Tetragonal KLiWO4 from first principles

This crystal was derived from CsLiWO4 (I-4) by replacing Cs by K.

Method
HSE06: hybrid DFT (VASP), gave the structure
G0W0@r2SCAN: many-body GW (VASP), at the HSE06 geometry
r2SCAN: meta-GGA DFT (VASP), relaxed for itself

Computing times, on virtual CPUs of a shared Intel Xeon server
Method | k-points | One run
HSE06 (VASP) | 4×4×4 | not given
r2SCAN (VASP) | 6×6×6 | not given
rSCAN (GPAW) | 6×6×6 | 6.4 min on 2 CPUs
B3PW91 (VASP) | 4×4×4 | not given
G0W0@r2SCAN (VASP) | 3×3×3 | not given
evGW0@PBEsol (VASP) | 3×3×3 | not given
One run is the wall time to compute the 7-atom cell from scratch, at fixed geometry with those k-points, plus any analysis of its bands, orbitals and charges, which differs between methods. Semilocal runs correct the energies, forces and stresses of HSE06 (VASP) for a coarse k-mesh, and a single run's time leaves them out.

The G0W0@r2SCAN gap is rough, as its basis and k-mesh aren't fully converged. Spin-orbit coupling is left out of the properties listed below, though the crystal holds W.

Structure
data_KLiWO4
_symmetry_space_group_name_H-M 'I-4'
_symmetry_Int_Tables_number 82
_cell_length_a 5.652
_cell_length_b 5.652
_cell_length_c 7.812
_cell_angle_alpha 90
_cell_angle_beta 90
_cell_angle_gamma 90
loop_
_atom_site_label
_atom_site_fract_x
_atom_site_fract_y
_atom_site_fract_z
Li1 0.5 0 0.25
O1 0.3787 0.2716 0.1298
K1 0 0 0
W1 0 0 0.5

K has 4 O at 2.82 Å; Li has 4 O at 1.93 Å; W has 4 O at 1.78 Å.

Properties
Method | Band gap (eV) | Formation energy (eV/atom) | Volume per atom (Å³) | Harmonic-mean electron mass (m_e)
HSE06 | 6.66 | −2.263 | 17.82 | n/a
G0W0@r2SCAN | 7.46 | n/a | n/a | n/a
r2SCAN | 5.63 | −2.409 | 16.99 | 2.234

In HSE06 the valence edge is mainly O p; the conduction edge is mainly O s and K s. In ABINIT, PBEsol gives a harmonic-mean electron mass of 0.823 m_e (while in VASP it gives 2.094 m_e). The self-consistent evGW0@PBEsol in the program VASP gives a band gap of 7.48 eV. LDA in the program GPAW disagrees on the harmonic-mean electron mass, giving 0.739 m_e. Local-orbital LDA in the program SIESTA disagrees on the volume per atom, giving 15.04 Å³.

Stability
At 0 K, PBEsol in the program VASP finds no imaginary vibration at the zone centre.